Relaxed structures: CaSiO3

In CaSiO3, one Ca atom in 8 was replaced by Rh, Ce or Gd. All runs used one cell of 40 atoms, in which the atoms and the lattice relaxed.

CaSiO3 (Pm-3m), relaxed in PBEsol:
{"group": "Pm-3m", "cell": {"a": 3.571}, "sites": [["Ca", "1a", 0, 0, 0], ["O", "3c", 0, 0.5, 0.5], ["Si", "1b", 0.5, 0.5, 0.5]]}

Rh substituting for Ca in CaSiO3 (Pm-3m), 1 in 8, spin-polarized, relaxed in PBEsol:
{"group": "Pm-3m", "cell": {"a": 7.141}, "sites": [["Ca", "1b", 0.5, 0.5, 0.5], ["Ca", "3c", 0, 0.5, 0.5], ["Ca", "3d", 0, 0, 0.5], ["O", "12i", 0, 0.2511, 0.2511], ["O", "12j", 0.2501, 0.2501, 0.5], ["Rh", "1a", 0, 0, 0], ["Si", "8g", 0.2498, 0.2498, 0.2498]]}

Rh substituting for Ca in CaSiO3 (Pm-3m), 1 in 8, spin-polarized, relaxed in r2SCAN:
{"group": "Pm-3m", "cell": {"a": 7.142}, "sites": [["Ca", "1b", 0.5, 0.5, 0.5], ["Ca", "3c", 0, 0.5, 0.5], ["Ca", "3d", 0, 0, 0.5], ["O", "12i", 0, 0.2509, 0.2509], ["O", "12j", 0.2501, 0.2501, 0.5], ["Rh", "1a", 0, 0, 0], ["Si", "8g", 0.2499, 0.2499, 0.2499]]}

Rh substituting for Ca in CaSiO3 (Pm-3m), 1 in 8, spin-polarized, relaxed in HISS:
{"group": "Pm-3m", "cell": {"a": 7.105}, "sites": [["Ca", "1b", 0.5, 0.5, 0.5], ["Ca", "3c", 0, 0.5, 0.5], ["Ca", "3d", 0, 0, 0.5], ["O", "12i", 0, 0.2506, 0.2506], ["O", "12j", 0.2501, 0.2501, 0.5], ["Rh", "1a", 0, 0, 0], ["Si", "8g", 0.25, 0.25, 0.25]]}

Ce substituting for Ca in CaSiO3 (Pm-3m), 1 in 8, spin-polarized, relaxed in PBEsol:
{"group": "Pm-3m", "cell": {"a": 7.208}, "sites": [["Ca", "1b", 0.5, 0.5, 0.5], ["Ca", "3c", 0, 0.5, 0.5], ["Ca", "3d", 0, 0, 0.5], ["Ce", "1a", 0, 0, 0], ["O", "12i", 0, 0.2513, 0.2513], ["O", "12j", 0.2506, 0.2506, 0.5], ["Si", "8g", 0.2524, 0.2524, 0.2524]]}

Ce substituting for Ca in CaSiO3 (Pm-3m), 1 in 8, spin-polarized, relaxed in r2SCAN:
{"group": "Pm-3m", "cell": {"a": 7.21}, "sites": [["Ca", "1b", 0.5, 0.5, 0.5], ["Ca", "3c", 0, 0.5, 0.5], ["Ca", "3d", 0, 0, 0.5], ["Ce", "1a", 0, 0, 0], ["O", "12i", 0, 0.2521, 0.2521], ["O", "12j", 0.251, 0.251, 0.5], ["Si", "8g", 0.2528, 0.2528, 0.2528]]}

Gd substituting for Ca in CaSiO3 (Pm-3m), 1 in 8, spin-polarized, relaxed in PBEsol:
{"group": "Pm-3m", "cell": {"a": 7.188}, "sites": [["Ca", "1b", 0.5, 0.5, 0.5], ["Ca", "3c", 0, 0.5, 0.5], ["Ca", "3d", 0, 0, 0.5], ["Gd", "1a", 0, 0, 0], ["O", "12i", 0, 0.2496, 0.2496], ["O", "12j", 0.2501, 0.2501, 0.5], ["Si", "8g", 0.2514, 0.2514, 0.2514]]}

Gd substituting for Ca in CaSiO3 (Pm-3m), 1 in 8, spin-polarized, relaxed in r2SCAN:
{"group": "Pm-3m", "cell": {"a": 7.191}, "sites": [["Ca", "1b", 0.5, 0.5, 0.5], ["Ca", "3c", 0, 0.5, 0.5], ["Ca", "3d", 0, 0, 0.5], ["Gd", "1a", 0, 0, 0], ["O", "12i", 0, 0.2496, 0.2496], ["O", "12j", 0.2502, 0.2502, 0.5], ["Si", "8g", 0.2517, 0.2517, 0.2517]]}
